Relaxed structures from a DFT study of Hf on Zr's site in ZrSiO4 (I41/amd)

They can include metastable forms and reference structures, such as a clean host or a free molecule. Learned potentials proposed many of the starting structures, and made any amorphous part.

A periodic cell (HfO64Si16Zr15), relaxed in r2SCAN:
96
Lattice="6.6226 -6.6226 5.988 6.6226 6.6226 5.988 -6.6226 -6.6226 5.988" pbc="T T T"
O -1.22 -1.655 2.669
O 1.22 -1.655 2.669
Si 0 -1.656 3.741
Zr 3.311 1.655 3.742
O 3.314 -2.877 4.168
O 3.314 -0.435 4.169
O 0 -2.876 4.813
O -0.001 -0.436 4.815
Zr 0.003 -4.97 5.237
Si 3.324 -1.656 5.241
O -4.532 -4.968 5.665
O -2.089 -4.968 5.663
O 2.091 -4.968 5.665
O 4.531 -4.968 5.665
O 2.091 1.655 5.663
O 4.533 1.655 5.663
O 2.102 -1.657 6.313
O 4.549 -1.657 6.31
Si -3.31 -4.968 6.735
Si 3.311 -4.968 6.737
Zr 0.001 -1.659 6.736
Hf 6.623 -1.656 6.737
Si 3.312 1.655 6.735
Zr 6.623 4.966 6.736
O 0 -6.189 7.159
O 6.623 -6.179 7.158
O 0 -3.747 7.162
O 6.623 -3.729 7.162
O 6.623 0.416 7.164
O 6.624 2.868 7.16
O -3.311 -6.189 7.807
O 3.312 -6.189 7.809
O -3.311 -3.748 7.807
O 3.312 -3.746 7.808
O 3.312 0.435 7.807
O 3.312 2.875 7.807
Zr -3.31 -8.279 8.238
Zr 3.308 -8.28 8.233
Si 0.001 -4.969 8.232
Si 6.622 -4.955 8.229
Zr 3.315 -1.653 8.233
Si 6.624 1.644 8.23
O 5.407 -1.656 8.643
O 7.836 -1.656 8.642
O -1.22 -8.279 8.661
O 1.22 -8.28 8.663
O -1.221 -1.656 8.657
O 1.221 -1.656 8.658
O -1.219 -4.972 9.305
O 1.22 -4.971 9.306
O 5.402 -4.965 9.303
O 7.843 -4.966 9.302
O 5.404 1.652 9.303
O 7.843 1.652 9.304
Si -0.001 -8.28 9.736
Zr 3.31 -4.968 9.729
Si 0 -1.657 9.73
Si 6.622 -1.657 9.723
Zr 3.314 1.655 9.729
Zr 9.932 1.655 9.731
O 3.31 -9.5 10.155
O 3.31 -7.059 10.157
O 3.313 -2.876 10.154
O 9.932 -2.878 10.154
O 3.314 -0.436 10.156
O 9.933 -0.437 10.155
O 0 -9.493 10.816
O 0.002 -7.068 10.818
O 0 -2.878 10.802
O 6.622 -2.876 10.799
O 0 -0.437 10.802
O 6.621 -0.438 10.798
Zr -0.003 -11.587 11.226
Si 3.301 -8.281 11.229
Zr 0.001 -4.974 11.229
Zr 6.626 -4.964 11.224
Si 3.312 -1.656 11.227
Si 9.933 -1.657 11.227
O 2.093 -4.968 11.651
O 4.532 -4.967 11.651
O 2.075 -8.28 12.295
O 4.523 -8.279 12.301
O 2.092 -1.657 12.299
O 4.532 -1.658 12.3
O 8.714 -1.657 12.301
O 11.155 -1.657 12.298
Si 3.312 -4.967 12.724
Zr 6.625 -1.655 12.724
O 6.623 -6.189 13.148
O 6.623 -3.747 13.148
O 3.312 -6.189 13.794
O 3.313 -3.747 13.796
Zr 3.305 -8.28 14.222
Si 6.623 -4.967 14.22
O 5.402 -4.966 15.291
O 7.843 -4.965 15.293

A periodic cell (HfO64Si16Zr15, charge +2), relaxed in r2SCAN:
96
Lattice="6.6226 -6.6226 5.988 6.6226 6.6226 5.988 -6.6226 -6.6226 5.988" pbc="T T T"
O -1.197 -1.694 2.656
O 1.234 -1.662 2.701
Si -0.005 -1.675 3.753
Zr 3.307 1.644 3.756
O 3.32 -2.858 4.172
O 3.275 -0.429 4.178
O -0.05 -2.879 4.846
O -0.06 -0.466 4.84
Zr -0.012 -4.983 5.231
Si 3.272 -1.646 5.243
O -4.546 -4.934 5.678
O -2.102 -4.946 5.669
O 2.08 -4.913 5.65
O 4.527 -4.947 5.662
O 4.547 1.62 5.665
O 2.097 1.659 5.674
O 2.061 -1.668 6.323
O 4.516 -1.596 6.301
Si -3.319 -4.936 6.747
Si 3.3 -4.936 6.724
Zr -0.007 -1.673 6.732
Si 3.323 1.647 6.741
Hf 6.442 -1.744 6.847
Zr 6.66 4.96 6.767
O 6.568 0.385 7.121
O 0.041 -6.205 7.151
O 6.621 -6.195 7.172
O -0.052 -3.754 7.191
O 6.63 -3.749 7.194
O 6.631 2.845 7.159
O -3.296 -6.163 7.819
O 3.291 -6.167 7.772
O -3.356 -3.709 7.825
O 3.325 -3.714 7.804
O 3.296 0.428 7.82
O 3.35 2.87 7.805
Zr 3.364 -8.271 8.173
Si 0.008 -4.997 8.237
Si 6.605 1.604 8.218
Zr -3.297 -8.263 8.251
Si 6.631 -4.987 8.253
Zr 3.272 -1.635 8.272
O 1.272 -8.442 8.61
O 7.847 -1.673 8.563
O -1.2 -1.66 8.66
O 1.218 -1.668 8.656
O 5.406 -1.687 8.676
O -1.169 -8.167 8.768
O 1.227 -4.961 9.314
O 5.41 -4.958 9.315
O 7.846 -5.003 9.326
O 5.393 1.622 9.302
O 7.827 1.628 9.291
O -1.181 -5.073 9.356
Si 0.099 -8.475 9.69
Zr 3.331 -4.914 9.712
Si 0.019 -1.656 9.738
Si 6.668 -1.674 9.717
Zr 3.304 1.663 9.736
Zr 9.918 1.684 9.728
O 3.407 -7.009 10.036
O 3.255 -9.473 10.146
O 9.975 -2.871 10.181
O 3.319 -2.849 10.173
O 3.311 -0.423 10.176
O 9.952 -0.429 10.179
O 0.609 -7.224 10.85
O 0.012 -2.875 10.812
O 6.682 -2.886 10.791
O 0.019 -0.454 10.815
O 6.669 -0.454 10.779
O -0.099 -9.536 10.866
Si 3.259 -8.186 11.087
Zr -0.014 -11.647 11.236
Zr 6.615 -4.982 11.243
Zr 0.027 -4.88 11.243
Si 9.968 -1.649 11.249
Si 3.336 -1.638 11.257
O 2.097 -4.957 11.653
O 4.529 -4.976 11.658
O 1.654 -7.853 11.752
O 8.742 -1.652 12.294
O 2.115 -1.647 12.33
O 4.562 -1.643 12.326
O 11.192 -1.65 12.301
O 4.206 -8.252 12.365
Si 3.314 -4.965 12.736
Zr 6.651 -1.667 12.699
O 6.615 -6.214 13.152
O 6.582 -3.756 13.158
O 3.255 -6.196 13.806
O 3.335 -3.741 13.809
Si 6.606 -4.99 14.221
Zr 3.372 -8.257 14.353
O 5.39 -5.006 15.297
O 7.826 -4.954 15.299

A periodic cell (HfO168Si42Zr41), relaxed in r2SCAN:
252
Lattice="-13.2452 0 5.988 -6.6226 -13.2452 0 3.3113 3.3113 14.9701" pbc="T T T"
O -4.553 -8.279 0.323
Si -3.311 -4.967 0.749
O -6.624 -12.796 1.172
O -6.623 -10.349 1.177
O -9.935 -12.809 1.82
O -3.312 -6.187 1.821
O -3.311 -3.747 1.821
Si -6.623 -11.575 2.244
Si -6.623 -4.983 2.245
Zr -3.311 -1.655 2.245
O -7.835 -8.278 2.654
O -5.411 -8.277 2.654
O -5.403 -1.66 2.669
O -1.219 -1.652 2.669
O -12.026 -11.59 3.318
O -7.843 -11.582 3.317
O -7.843 -4.974 3.317
O -5.402 -4.975 3.317
Zr -9.934 -11.589 3.741
Si -6.623 -8.277 3.736
Zr -9.934 -4.967 3.743
Zr -3.311 -4.967 3.742
Si -6.623 -1.659 3.742
O -9.932 -9.496 4.166
O -9.932 -7.06 4.166
O -3.315 -7.06 4.166
O -9.934 -2.876 4.167
O -3.311 -2.875 4.167
O -3.312 -0.435 4.167
O -13.248 -9.498 4.816
O -6.623 -9.497 4.809
O -13.248 -7.058 4.816
O -6.623 -7.06 4.811
O -6.623 -2.877 4.815
O -6.623 -0.438 4.814
O 0 -0.434 4.815
Zr -13.246 -11.59 5.239
Zr -6.623 -11.59 5.238
Si -9.936 -8.278 5.24
Zr -13.245 -4.965 5.24
Zr -6.622 -4.967 5.237
Si -9.934 -1.656 5.24
Si -3.311 -1.655 5.239
O -17.776 -11.588 5.665
O -15.337 -11.59 5.664
O -11.154 -11.589 5.663
O -8.715 -11.588 5.664
O -11.153 -4.967 5.664
O -8.714 -4.968 5.664
O -4.53 -4.968 5.664
O -2.091 -4.968 5.664
O -15.35 -8.279 6.313
O -11.157 -8.278 6.312
O -8.716 -8.278 6.312
O -4.532 -8.279 6.312
O -11.154 -1.654 6.312
O -8.714 -1.656 6.312
O -4.531 -1.656 6.311
O -2.092 -1.655 6.311
Si -16.557 -11.589 6.737
Si -9.935 -11.589 6.736
Zr -13.253 -8.277 6.736
Zr -6.625 -8.278 6.734
Si -9.934 -4.967 6.737
Si -3.311 -4.967 6.737
Zr -6.623 -1.657 6.736
Zr -13.245 -1.649 6.737
O -13.247 -10.369 7.161
O -6.624 -10.369 7.159
O -13.247 -6.185 7.161
O -6.622 -6.187 7.16
O -13.245 -3.744 7.162
O -6.622 -3.749 7.161
O -6.623 0.436 7.161
O 0 0.437 7.161
O -16.557 -10.369 7.809
O -9.935 -10.37 7.809
O -9.934 -6.187 7.809
O -3.311 -6.187 7.809
O -9.934 -3.747 7.809
O -3.311 -3.748 7.809
O -9.933 0.437 7.809
O -3.312 0.436 7.808
Si -13.246 -11.589 8.233
Si -6.623 -11.588 8.233
Zr -16.56 -8.278 8.23
Zr -9.936 -8.279 8.234
Zr -3.312 -8.278 8.234
Si -13.245 -4.965 8.234
Si -6.622 -4.968 8.234
Zr -9.934 -1.655 8.234
Zr -3.311 -1.656 8.233
O -14.467 -8.278 8.659
O -12.029 -8.277 8.657
O -7.844 -8.278 8.658
O -5.404 -8.278 8.658
O -12.026 -1.652 8.658
O -7.842 -1.656 8.658
O -5.403 -1.656 8.658
O -1.22 -1.655 8.658
O -18.648 -11.583 9.305
O -14.465 -11.589 9.306
O -12.027 -11.589 9.306
O -14.464 -4.966 9.306
O -12.025 -4.966 9.307
O -7.842 -4.968 9.306
O -5.402 -4.968 9.307
O -1.22 1.656 9.306
O 1.219 1.657 9.306
Zr -16.557 -11.59 9.73
Si -13.247 -8.278 9.731
Si -6.624 -8.278 9.73
Zr -9.933 -4.967 9.731
Zr -3.311 -4.967 9.732
Si -13.245 -1.653 9.73
Si -6.622 -1.656 9.731
Si 0 -1.656 9.731
Zr -3.312 1.655 9.73
O -16.561 -9.496 10.153
O -9.935 -9.499 10.155
O -9.935 -7.059 10.155
O -3.312 -7.058 10.156
O -9.934 -2.875 10.155
O -3.311 -2.876 10.155
O -9.934 -0.436 10.156
O -3.312 -0.437 10.155
O -13.246 -9.497 10.804
O -6.623 -9.498 10.803
O -13.246 -7.058 10.804
O -6.623 -7.059 10.803
O -13.245 -2.873 10.802
O -6.622 -2.875 10.803
O -6.622 -0.436 10.804
O 0 -0.436 10.804
Si -16.558 -8.278 11.228
Si -9.935 -8.279 11.228
Si -3.312 -8.278 11.228
Zr -13.244 -4.966 11.229
Zr -6.621 -4.967 11.229
Si -9.934 -1.656 11.228
Si -3.311 -1.656 11.227
Zr -6.623 1.656 11.228
Zr -0.001 1.655 11.228
O -17.776 -11.589 11.652
O -15.337 -11.588 11.652
O -11.152 -4.967 11.653
O -8.712 -4.967 11.653
O -4.528 -4.966 11.657
O -2.093 -4.967 11.657
O -4.531 1.654 11.652
O -2.092 1.654 11.652
O 2.091 1.657 11.652
O -15.338 -8.278 12.3
O -11.154 -8.279 12.301
O -8.715 -8.279 12.3
O -4.53 -8.275 12.302
O -11.153 -1.656 12.301
O -8.714 -1.656 12.3
O -4.531 -1.66 12.3
O -2.092 -1.659 12.3
Zr -13.246 -8.278 12.725
Zr -6.624 -8.277 12.725
Si -9.931 -4.967 12.726
Si -3.31 -4.967 12.733
Zr -13.245 -1.655 12.725
Zr -6.622 -1.657 12.726
Zr 0 -1.657 12.726
Si -9.934 1.656 12.725
Si -3.312 1.653 12.725
O -6.623 -10.37 13.149
O -6.623 0.435 13.149
O -0.001 0.436 13.149
O -13.245 -10.37 13.15
O -13.245 -6.186 13.15
O -6.615 -6.186 13.151
O -13.245 -3.747 13.15
O -6.615 -3.748 13.151
O -16.557 -10.37 13.797
O -9.934 -10.373 13.798
O -9.931 -6.187 13.798
O -3.312 -6.181 13.812
O -3.312 -3.753 13.813
O -9.931 -3.748 13.798
O -9.934 0.436 13.797
O -3.312 0.432 13.797
Zr -9.934 -8.28 14.222
Zr -3.309 -8.272 14.224
Si -13.243 -4.966 14.223
Si -6.608 -4.967 14.225
Zr -9.933 -1.656 14.222
Zr -3.311 -1.661 14.22
Si -6.623 1.655 14.222
Si 0 1.656 14.221
O -14.465 -8.278 14.647
O -12.026 -8.279 14.647
O -7.843 -8.279 14.645
O -5.402 -8.277 14.646
O -12.025 -1.655 14.647
O -7.842 -1.656 14.647
O -5.403 -1.657 14.648
O -1.22 -1.656 14.648
O -14.464 -4.967 15.296
O -12.024 -4.967 15.295
O -7.83 -4.967 15.296
O -5.382 -4.966 15.292
O -7.843 1.655 15.295
O -5.403 1.653 15.295
O -1.22 1.654 15.294
O 1.219 1.657 15.294
Si -13.246 -8.278 15.72
Si -6.623 -8.278 15.718
Zr -9.929 -4.968 15.719
Hf -3.312 -4.968 15.716
Si -6.623 -1.656 15.72
Zr -3.312 1.649 15.719
Zr -9.935 1.656 15.719
O -16.557 -9.498 16.144
O -9.934 -9.501 16.143
O -9.933 -7.06 16.143
O -9.932 -2.875 16.143
O -3.311 -2.895 16.145
O -3.311 -0.452 16.142
O -9.934 -0.436 16.144
O -13.246 -9.498 16.792
O -13.246 -7.059 16.792
O -6.622 -7.059 16.79
O -13.246 -2.875 16.792
O -6.621 -2.877 16.791
O -6.623 -0.436 16.792
Si -9.935 -8.28 17.215
Zr -13.244 -4.967 17.219
Zr -6.618 -4.969 17.214
Si -9.933 -1.656 17.216
Zr -6.623 1.655 17.216
O -11.153 -4.967 17.64
O -8.714 -4.967 17.641
O -8.715 1.657 17.641
O -4.53 1.651 17.639
O -15.339 -8.276 18.29
O -11.154 -8.279 18.288
O -11.153 -1.656 18.288
O -8.714 -1.656 18.289
Zr -13.246 -8.277 18.714
Si -9.935 -4.967 18.713
Si -9.935 1.658 18.714
O -13.252 -6.186 19.139
O -13.252 -3.747 19.139
O -6.622 2.875 19.137
O -9.934 0.438 19.786
O -9.934 2.878 19.785
Si -13.261 -4.966 20.213
O -12.025 -1.654 20.634

A periodic cell (HfO64Si16Zr15), relaxed in HSE06:
96
Lattice="6.6226 -6.6226 5.988 6.6226 6.6226 5.988 -6.6226 -6.6226 5.988" pbc="T T T"
O -1.215 -1.657 2.665
O 1.216 -1.656 2.665
Si 0 -1.657 3.742
Zr 3.311 1.655 3.743
O 3.312 -2.873 4.163
O 3.312 -0.44 4.163
O 0 -2.872 4.819
O -0.001 -0.441 4.819
Zr 0.001 -4.969 5.239
Si 3.314 -1.656 5.239
O -4.527 -4.968 5.659
O -2.095 -4.968 5.659
O 2.095 -4.968 5.66
O 4.527 -4.968 5.66
O 2.095 1.655 5.66
O 4.528 1.655 5.66
O 2.099 -1.656 6.317
O 4.532 -1.656 6.312
Si -3.311 -4.968 6.735
Si 3.311 -4.968 6.736
Zr 0.002 -1.657 6.736
Hf 6.622 -1.656 6.737
Si 3.312 1.655 6.736
Zr 6.622 4.966 6.736
O 0 -6.184 7.156
O 6.623 -6.18 7.154
O 0 -3.751 7.157
O 6.623 -3.747 7.158
O 6.623 0.434 7.158
O 6.623 2.868 7.154
O -3.311 -6.184 7.812
O 3.312 -6.184 7.812
O -3.311 -3.753 7.812
O 3.312 -3.752 7.812
O 3.312 0.439 7.812
O 3.312 2.871 7.812
Zr -3.311 -8.279 8.235
Zr 3.311 -8.279 8.232
Si 0 -4.968 8.232
Si 6.623 -4.965 8.232
Zr 3.312 -1.657 8.232
Si 6.623 1.652 8.23
O 7.838 -1.657 8.65
O -1.216 -8.279 8.654
O 1.216 -8.28 8.655
O -1.216 -1.656 8.653
O 1.216 -1.656 8.653
O 5.407 -1.657 8.651
O -1.215 -4.969 9.309
O 1.215 -4.969 9.31
O 5.407 -4.968 9.309
O 7.839 -4.968 9.309
O 5.408 1.655 9.309
O 7.838 1.655 9.309
Si 0 -8.279 9.731
Zr 3.312 -4.968 9.728
Si 0 -1.657 9.73
Si 6.623 -1.657 9.728
Zr 3.312 1.655 9.729
Zr 9.933 1.655 9.731
O 3.312 -9.494 10.151
O 3.312 -7.064 10.151
O 3.312 -2.873 10.15
O 9.934 -2.873 10.15
O 3.313 -0.44 10.15
O 9.934 -0.44 10.15
O 0 -9.494 10.81
O 0 -7.065 10.81
O 0 -2.872 10.806
O 6.623 -2.872 10.805
O 0 -0.441 10.807
O 6.622 -0.441 10.805
Zr 0 -11.59 11.227
Si 3.308 -8.279 11.228
Zr 0 -4.969 11.228
Zr 6.624 -4.967 11.226
Si 3.312 -1.656 11.226
Si 9.934 -1.656 11.226
O 2.096 -4.968 11.646
O 4.528 -4.968 11.647
O 2.091 -8.28 12.302
O 4.524 -8.279 12.306
O 2.096 -1.656 12.303
O 4.527 -1.657 12.304
O 8.718 -1.656 12.303
O 11.151 -1.656 12.302
Si 3.311 -4.968 12.724
Zr 6.624 -1.656 12.724
O 6.623 -6.184 13.145
O 6.623 -3.752 13.144
O 3.311 -6.184 13.8
O 3.311 -3.752 13.8
Zr 3.31 -8.28 14.222
Si 6.623 -4.967 14.221
O 5.407 -4.967 15.297
O 7.839 -4.967 15.298

A periodic cell (HfO64Si16Zr15, charge +1, net moment 1 μB), relaxed in HSE06:
96
Lattice="6.6226 -6.6226 5.988 6.6226 6.6226 5.988 -6.6226 -6.6226 5.988" pbc="T T T"
O -1.211 -1.655 2.668
O 1.212 -1.655 2.669
Zr 3.299 1.656 3.742
Si 0 -1.66 3.751
O 3.307 -2.869 4.162
O 3.303 -0.439 4.156
O 0 -2.876 4.825
O 0 -0.448 4.83
Zr 0.001 -4.969 5.236
Si 3.316 -1.651 5.234
O -4.528 -4.967 5.662
O -2.092 -4.967 5.66
O 2.093 -4.966 5.66
O 4.529 -4.967 5.662
O 4.536 1.646 5.66
O 2.1 1.657 5.661
O 2.116 -1.66 6.327
O 4.572 -1.619 6.272
Si -3.31 -4.964 6.736
Si 3.311 -4.964 6.736
Zr 0 -1.661 6.733
Si 3.315 1.654 6.739
Hf 6.622 -1.69 6.793
Zr 6.623 4.982 6.751
O 6.623 0.431 7.131
O 0.001 -6.199 7.166
O 6.623 -6.184 7.162
O 0 -3.758 7.167
O 6.623 -3.753 7.174
O 6.623 2.873 7.158
O -3.306 -6.179 7.815
O 3.307 -6.179 7.814
O -3.321 -3.742 7.81
O 3.322 -3.743 7.81
O 3.314 0.437 7.814
O 3.321 2.872 7.812
Zr -3.335 -8.279 8.229
Zr 3.336 -8.279 8.229
Si 0.001 -4.979 8.236
Si 6.623 -4.973 8.243
Zr 3.303 -1.649 8.241
Si 6.623 1.637 8.224
O -1.228 -8.302 8.667
O 1.229 -8.303 8.666
O -1.215 -1.65 8.652
O 1.215 -1.651 8.652
O 5.409 -1.665 8.651
O 7.837 -1.665 8.651
O -1.209 -4.977 9.326
O 1.21 -4.975 9.326
O 5.409 -4.975 9.318
O 7.837 -4.975 9.319
O 5.41 1.644 9.304
O 7.836 1.644 9.304
Si 0.001 -8.387 9.687
Zr 3.324 -4.966 9.729
Si 6.623 -1.663 9.733
Si 0 -1.637 9.724
Zr 3.315 1.658 9.732
Zr 9.931 1.658 9.732
O 3.321 -7.061 10.143
O 3.311 -0.442 10.149
O 9.935 -0.442 10.149
O 3.317 -9.492 10.15
O 3.302 -2.871 10.152
O 9.945 -2.872 10.152
O 0.001 -7.074 10.743
O 0 -9.506 10.831
O 6.623 -2.875 10.809
O 0 -2.85 10.809
O 0 -0.435 10.81
O 6.623 -0.447 10.806
Zr 0.001 -11.613 11.235
Si 3.307 -8.274 11.221
Zr 6.623 -4.975 11.236
Zr 0.001 -4.87 11.241
Si 3.309 -1.655 11.229
Si 9.937 -1.655 11.229
O 2.088 -4.976 11.648
O 4.523 -4.966 11.65
O 4.506 -8.282 12.316
O 2.05 -8.241 12.257
O 2.09 -1.653 12.305
O 4.526 -1.656 12.306
O 8.721 -1.657 12.305
O 11.156 -1.653 12.305
Si 3.308 -4.969 12.727
Zr 6.623 -1.656 12.695
O 6.623 -6.185 13.146
O 6.623 -3.745 13.153
O 3.309 -6.185 13.802
O 3.303 -3.75 13.8
Zr 3.321 -8.271 14.23
Si 6.623 -4.97 14.223
O 5.408 -4.965 15.301
O 7.838 -4.965 15.301

A periodic cell (HfO64Si16Zr15, charge +2), relaxed in HSE06:
96
Lattice="6.6226 -6.6226 5.988 6.6226 6.6226 5.988 -6.6226 -6.6226 5.988" pbc="T T T"
O -1.195 -1.69 2.655
O 1.229 -1.661 2.697
Si -0.005 -1.674 3.754
Zr 3.308 1.642 3.759
O 3.315 -2.856 4.168
O 3.283 -0.434 4.173
O -0.058 -0.471 4.847
O -0.05 -2.874 4.85
Zr -0.008 -4.982 5.234
Si 3.271 -1.647 5.242
O 2.085 -4.915 5.647
O -4.54 -4.932 5.674
O -2.104 -4.946 5.664
O 4.525 -4.944 5.657
O 4.543 1.622 5.66
O 2.104 1.653 5.67
O 2.062 -1.665 6.324
O 4.505 -1.601 6.309
Si -3.318 -4.935 6.749
Si 3.303 -4.936 6.724
Zr 0.004 -1.674 6.726
Si 3.325 1.645 6.742
Zr 6.658 4.966 6.771
Hf 6.439 -1.744 6.852
O 6.571 0.401 7.114
O 0.038 -6.199 7.151
O 6.624 -6.196 7.171
O -0.047 -3.756 7.183
O 6.628 -3.758 7.191
O 6.632 2.85 7.155
O -3.296 -6.158 7.826
O 3.295 -6.161 7.775
O -3.352 -3.716 7.834
O 3.327 -3.716 7.809
O 3.299 0.429 7.826
O 3.35 2.864 7.81
Zr 3.363 -8.271 8.166
Si 0.01 -4.992 8.24
Si 6.605 1.61 8.218
Zr -3.298 -8.263 8.256
Si 6.632 -4.99 8.256
Zr 3.271 -1.636 8.275
O 1.266 -8.442 8.599
O 7.845 -1.674 8.571
O -1.194 -1.659 8.652
O 1.217 -1.667 8.654
O 5.408 -1.684 8.684
O -1.163 -8.186 8.752
O 1.226 -4.952 9.319
O 5.415 -4.961 9.322
O 7.843 -5.003 9.331
O 5.398 1.626 9.307
O 7.821 1.633 9.296
O -1.177 -5.062 9.36
Si 0.099 -8.484 9.682
Zr 3.331 -4.915 9.706
Si 0.02 -1.653 9.737
Si 6.669 -1.673 9.725
Zr 3.305 1.663 9.734
Zr 9.918 1.683 9.733
O 3.399 -7.013 10.028
O 3.253 -9.466 10.135
O 9.981 -2.867 10.179
O 3.316 -2.845 10.17
O 3.307 -0.428 10.172
O 9.958 -0.434 10.175
O 0.624 -7.242 10.844
O 0.012 -2.867 10.816
O 6.678 -2.88 10.803
O 0.019 -0.455 10.817
O 6.667 -0.457 10.79
O -0.096 -9.546 10.854
Si 3.247 -8.186 11.082
Zr -0.014 -11.648 11.235
Zr 6.619 -4.981 11.241
Zr 0.027 -4.871 11.243
Si 9.969 -1.649 11.249
Si 3.334 -1.638 11.257
O 1.626 -7.851 11.713
O 2.1 -4.956 11.651
O 4.525 -4.979 11.655
O 8.746 -1.652 12.297
O 11.189 -1.65 12.308
O 2.119 -1.647 12.337
O 4.555 -1.644 12.333
O 4.172 -8.252 12.371
Si 3.314 -4.968 12.738
Zr 6.651 -1.666 12.699
O 6.616 -6.212 13.147
O 6.586 -3.765 13.151
O 3.257 -6.19 13.817
O 3.333 -3.747 13.815
Si 6.609 -4.992 14.222
Zr 3.376 -8.26 14.363
O 5.395 -5.007 15.299
O 7.824 -4.96 15.303

A periodic cell (HfO64Si16Zr15, charge +2), relaxed in DD-RSH-CAM:
96
Lattice="6.6226 -6.6226 5.988 6.6226 6.6226 5.988 -6.6226 -6.6226 5.988" pbc="T T T"
O -1.189 -1.683 2.659
O 1.218 -1.658 2.698
Si -0.006 -1.671 3.756
Zr 3.308 1.641 3.756
O 3.311 -2.852 4.165
O 3.296 -0.44 4.172
O -0.044 -2.864 4.853
O -0.053 -0.479 4.852
Zr -0.009 -4.98 5.236
Si 3.278 -1.649 5.234
O 2.095 -4.92 5.646
O -4.531 -4.931 5.678
O -2.112 -4.942 5.666
O 4.519 -4.942 5.655
O 2.115 1.647 5.668
O 4.54 1.627 5.66
O 2.082 -1.663 6.324
O 4.499 -1.613 6.307
Si 3.305 -4.936 6.722
Zr 0.036 -1.674 6.727
Si 3.328 1.643 6.74
Si -3.316 -4.937 6.752
Zr 6.659 4.971 6.777
Hf 6.44 -1.744 6.857
O 6.573 0.413 7.118
O 0.034 -6.191 7.155
O 6.624 -6.184 7.17
O -0.033 -3.761 7.181
O 6.62 -3.764 7.198
O 6.633 2.846 7.157
O -3.295 -6.154 7.826
O 3.303 -6.151 7.775
O -3.346 -3.728 7.84
O 3.326 -3.724 7.809
O 3.307 0.434 7.823
O 3.349 2.854 7.809
Zr 3.359 -8.274 8.167
Si 0.012 -4.988 8.239
Si 6.607 1.613 8.222
Zr -3.303 -8.263 8.254
Si 6.632 -4.99 8.26
Zr 3.271 -1.633 8.286
O 1.259 -8.439 8.593
O -1.183 -1.659 8.645
O 7.838 -1.673 8.579
O -1.159 -8.205 8.742
O 1.215 -1.663 8.658
O 5.418 -1.681 8.689
O 1.22 -4.95 9.318
O 5.42 -4.963 9.324
O 7.836 -4.998 9.333
O 5.405 1.63 9.309
O 7.815 1.633 9.3
O -1.167 -5.047 9.36
Si 0.097 -8.491 9.673
Zr 3.329 -4.918 9.71
Si 6.671 -1.671 9.733
Si 0.019 -1.65 9.735
Zr 3.306 1.659 9.736
Zr 9.922 1.68 9.727
O 3.377 -7.015 10.023
O 3.244 -9.46 10.123
O 9.983 -2.859 10.184
O 3.317 -2.839 10.172
O 3.31 -0.436 10.175
O 9.965 -0.444 10.18
O -0.093 -9.551 10.838
O 0.61 -7.263 10.836
O 0.014 -2.854 10.816
O 6.674 -2.873 10.806
O 0.015 -0.459 10.814
O 6.666 -0.461 10.795
Si 3.216 -8.186 11.068
Zr -0.012 -11.641 11.228
Zr 6.622 -4.982 11.242
Zr 0.031 -4.855 11.245
Si 9.971 -1.65 11.255
Si 3.332 -1.639 11.26
O 1.601 -7.858 11.685
O 2.106 -4.959 11.657
O 4.518 -4.981 11.658
O 8.754 -1.651 12.3
O 11.183 -1.652 12.313
O 2.124 -1.647 12.337
O 4.546 -1.646 12.333
O 4.11 -8.251 12.367
Si 3.314 -4.968 12.74
Zr 6.649 -1.667 12.701
O 6.62 -6.208 13.147
O 6.594 -3.778 13.146
O 3.262 -6.18 13.822
O 3.33 -3.751 13.814
Si 6.613 -4.994 14.22
Zr 3.38 -8.262 14.369
O 5.404 -5.008 15.294
O 7.821 -4.969 15.3
